Relaxed structures: Ge5Si2C

In Ge5Si2C, one C atom in 4 was replaced by B, N or As. All runs used one cell of 32 atoms, in which the atoms and the lattice relaxed.

Ge5Si2C (Cmm2), relaxed in r2SCAN+D3(BJ)-ATM (our DFT code):
{"group": "Cmm2", "cell": {"a": 7.472, "b": 7.534, "c": 5.303}, "sites": [["C", "2a", 0, 0, 0.5092], ["Ge", "2b", 0, 0.5, 0.5122], ["Ge", "4c", 0.25, 0.25, 0.9908], ["Ge", "4e", 0, 0.2285, 0.275], ["Si", "4d", 0.2204, 0, 0.7235]]}

Ge5Si2C (Cmm2), relaxed in LDA (CP2K):
{"group": "Cmm2", "cell": {"a": 7.401, "b": 7.456, "c": 5.249}, "sites": [["C", "2a", 0, 0, 0.5081], ["Ge", "2b", 0, 0.5, 0.5118], ["Ge", "4c", 0.25, 0.25, 0.9918], ["Ge", "4e", 0, 0.2285, 0.2752], ["Si", "4d", 0.2199, 0, 0.7231]]}

B substituting for C in Ge5Si2C (Cmm2), 1 in 4, relaxed in r2SCAN (our DFT code):
{"group": "Fmm2", "cell": {"a": 15.028, "b": 15.148, "c": 10.684}, "sites": [["B", "4a", 0, 0, 0.7462], ["C", "4a", 0, 0, 0.2454], ["C", "8b", 0.25, 0.25, 0.2449], ["Ge", "8c", 0, 0.1131, 0.3627], ["Ge", "8c", 0, 0.1156, 0.8649], ["Ge", "8c", 0, 0.2491, 0.2469], ["Ge", "8d", 0.2477, 0, 0.2437], ["Ge", "16e", 0.1245, 0.1264, 0.0059], ["Ge", "16e", 0.1268, 0.1255, 0.5026], ["Ge", "16e", 0.2491, 0.1368, 0.8613], ["Si", "8d", 0.109, 0, 0.1386], ["Si", "8d", 0.1153, 0, 0.634], ["Si", "16e", 0.1401, 0.2497, 0.6395]]}

B substituting for C in Ge5Si2C (Cmm2), 1 in 4, relaxed in PBEsol (our DFT code):
{"group": "Fmm2", "cell": {"a": 15.003, "b": 15.125, "c": 10.671}, "sites": [["B", "4a", 0, 0, 0.7467], ["C", "4a", 0, 0, 0.2461], ["C", "8b", 0.25, 0.25, 0.2456], ["Ge", "8c", 0, 0.1127, 0.3621], ["Ge", "8c", 0, 0.1154, 0.8642], ["Ge", "8c", 0, 0.249, 0.2461], ["Ge", "8d", 0.2476, 0, 0.2429], ["Ge", "16e", 0.1245, 0.1265, 0.0063], ["Ge", "16e", 0.1269, 0.1255, 0.5027], ["Ge", "16e", 0.249, 0.1371, 0.8605], ["Si", "8d", 0.1081, 0, 0.1391], ["Si", "8d", 0.1145, 0, 0.6345], ["Si", "16e", 0.1409, 0.2496, 0.6401]]}

B substituting for C in Ge5Si2C (Cmm2), 1 in 4, relaxed in r2SCAN+D3(BJ)-ATM (our DFT code):
{"group": "Fmm2", "cell": {"a": 14.979, "b": 15.099, "c": 10.65}, "sites": [["B", "4a", 0, 0, 0.7463], ["C", "4a", 0, 0, 0.2455], ["C", "8b", 0.25, 0.25, 0.245], ["Ge", "8c", 0, 0.113, 0.3627], ["Ge", "8c", 0, 0.1157, 0.8649], ["Ge", "8c", 0, 0.2491, 0.2468], ["Ge", "8d", 0.2477, 0, 0.2437], ["Ge", "16e", 0.1245, 0.1265, 0.0059], ["Ge", "16e", 0.1268, 0.1255, 0.5026], ["Ge", "16e", 0.2491, 0.1368, 0.8612], ["Si", "8d", 0.109, 0, 0.1385], ["Si", "8d", 0.1153, 0, 0.634], ["Si", "16e", 0.1401, 0.2496, 0.6395]]}

N substituting for C in Ge5Si2C (Cmm2), 1 in 4, relaxed in r2SCAN (our DFT code):
{"group": "Fmm2", "cell": {"a": 14.965, "b": 15.174, "c": 10.673}, "sites": [["C", "4a", 0, 0, 0.2448], ["C", "8b", 0.25, 0.25, 0.2457], ["Ge", "8c", 0, 0.1138, 0.362], ["Ge", "8c", 0, 0.1197, 0.8668], ["Ge", "8c", 0, 0.2486, 0.2429], ["Ge", "8d", 0.2477, 0, 0.7442], ["Ge", "16e", 0.1246, 0.1248, 0.5046], ["Ge", "16e", 0.1263, 0.1251, 0.0059], ["Ge", "16e", 0.2498, 0.1357, 0.3623], ["N", "4a", 0, 0, 0.7352], ["Si", "8d", 0.1074, 0, 0.6371], ["Si", "8d", 0.1109, 0, 0.1384], ["Si", "16e", 0.1403, 0.2494, 0.6386]]}

N substituting for C in Ge5Si2C (Cmm2), 1 in 4, relaxed in PBEsol (our DFT code):
{"group": "Fmm2", "cell": {"a": 14.964, "b": 15.136, "c": 10.646}, "sites": [["C", "4a", 0, 0, 0.2459], ["C", "8b", 0.25, 0.25, 0.2471], ["Ge", "8c", 0, 0.1138, 0.3611], ["Ge", "8c", 0, 0.1184, 0.865], ["Ge", "8c", 0, 0.2489, 0.2407], ["Ge", "8d", 0.2481, 0, 0.7419], ["Ge", "16e", 0.1246, 0.1247, 0.5052], ["Ge", "16e", 0.1261, 0.1251, 0.006], ["Ge", "16e", 0.2497, 0.1357, 0.3616], ["N", "4a", 0, 0, 0.7397], ["Si", "8d", 0.1065, 0, 0.6383], ["Si", "8d", 0.1094, 0, 0.1391], ["Si", "16e", 0.1417, 0.2495, 0.6392]]}

N substituting for C in Ge5Si2C (Cmm2), 1 in 4, relaxed in r2SCAN+D3(BJ)-ATM (our DFT code):
{"group": "Fmm2", "cell": {"a": 14.92, "b": 15.118, "c": 10.635}, "sites": [["C", "4a", 0, 0, 0.2449], ["C", "8b", 0.25, 0.25, 0.2458], ["Ge", "8c", 0, 0.1138, 0.362], ["Ge", "8c", 0, 0.1192, 0.8664], ["Ge", "8c", 0, 0.2488, 0.2428], ["Ge", "8d", 0.2478, 0, 0.7442], ["Ge", "16e", 0.1246, 0.1248, 0.5047], ["Ge", "16e", 0.1262, 0.125, 0.0057], ["Ge", "16e", 0.2497, 0.1357, 0.3623], ["N", "4a", 0, 0, 0.7362], ["Si", "8d", 0.1075, 0, 0.6373], ["Si", "8d", 0.1109, 0, 0.1384], ["Si", "16e", 0.1403, 0.2495, 0.6386]]}

As substituting for C in Ge5Si2C (Cmm2), 1 in 4, relaxed in r2SCAN (our DFT code):
{"group": "Fmm2", "cell": {"a": 15.198, "b": 15.314, "c": 10.801}, "sites": [["As", "4a", 0, 0, 0.7487], ["C", "4a", 0, 0, 0.2435], ["C", "8b", 0.25, 0.25, 0.2442], ["Ge", "8c", 0, 0.1113, 0.3613], ["Ge", "8c", 0, 0.1363, 0.8856], ["Ge", "8c", 0, 0.2444, 0.2426], ["Ge", "8d", 0.2428, 0, 0.2475], ["Ge", "16e", 0.1272, 0.1295, 0.498], ["Ge", "16e", 0.1293, 0.1267, 0.0107], ["Ge", "16e", 0.2488, 0.138, 0.8596], ["Si", "8d", 0.1073, 0, 0.1391], ["Si", "8d", 0.1339, 0, 0.6153], ["Si", "16e", 0.1416, 0.2494, 0.6409]]}

As substituting for C in Ge5Si2C (Cmm2), 1 in 4, relaxed in PBEsol (our DFT code):
{"group": "Fmm2", "cell": {"a": 15.182, "b": 15.284, "c": 10.782}, "sites": [["As", "4a", 0, 0, 0.749], ["C", "4a", 0, 0, 0.2444], ["C", "8b", 0.25, 0.25, 0.2448], ["Ge", "8c", 0, 0.1109, 0.3607], ["Ge", "8c", 0, 0.1368, 0.8858], ["Ge", "8c", 0, 0.2442, 0.241], ["Ge", "8d", 0.2424, 0, 0.2471], ["Ge", "16e", 0.1271, 0.13, 0.4978], ["Ge", "16e", 0.1298, 0.1265, 0.0113], ["Ge", "16e", 0.2487, 0.1385, 0.8589], ["Si", "8d", 0.1064, 0, 0.1398], ["Si", "8d", 0.1339, 0, 0.6151], ["Si", "16e", 0.1425, 0.2494, 0.6416]]}

As substituting for C in Ge5Si2C (Cmm2), 1 in 4, relaxed in r2SCAN+D3(BJ)-ATM (our DFT code):
{"group": "Fmm2", "cell": {"a": 15.146, "b": 15.259, "c": 10.763}, "sites": [["As", "4a", 0, 0, 0.7487], ["C", "4a", 0, 0, 0.2437], ["C", "8b", 0.25, 0.25, 0.2443], ["Ge", "8c", 0, 0.1113, 0.3614], ["Ge", "8c", 0, 0.1363, 0.8855], ["Ge", "8c", 0, 0.2444, 0.2424], ["Ge", "8d", 0.2429, 0, 0.2476], ["Ge", "16e", 0.1272, 0.1296, 0.4979], ["Ge", "16e", 0.1294, 0.1266, 0.0107], ["Ge", "16e", 0.2487, 0.138, 0.8596], ["Si", "8d", 0.1073, 0, 0.1392], ["Si", "8d", 0.1339, 0, 0.6154], ["Si", "16e", 0.1416, 0.2494, 0.6409]]}

As substituting for C in Ge5Si2C (Cmm2), 1 in 4, relaxed in LDA (CP2K):
{"group": "Fmm2", "cell": {"a": 15.002, "b": 15.103, "c": 10.658}, "sites": [["As", "4a", 0, 0, 0.7493], ["C", "4a", 0, 0, 0.2442], ["C", "8b", 0.25, 0.25, 0.2449], ["Ge", "8c", 0, 0.1111, 0.3609], ["Ge", "8c", 0, 0.137, 0.8863], ["Ge", "8c", 0, 0.2443, 0.2423], ["Ge", "8d", 0.2425, 0, 0.2477], ["Ge", "16e", 0.1272, 0.1298, 0.4973], ["Ge", "16e", 0.1296, 0.1267, 0.0106], ["Ge", "16e", 0.2488, 0.1382, 0.8594], ["Si", "8d", 0.1069, 0, 0.1394], ["Si", "8d", 0.1344, 0, 0.6148], ["Si", "16e", 0.142, 0.2493, 0.6413]]}
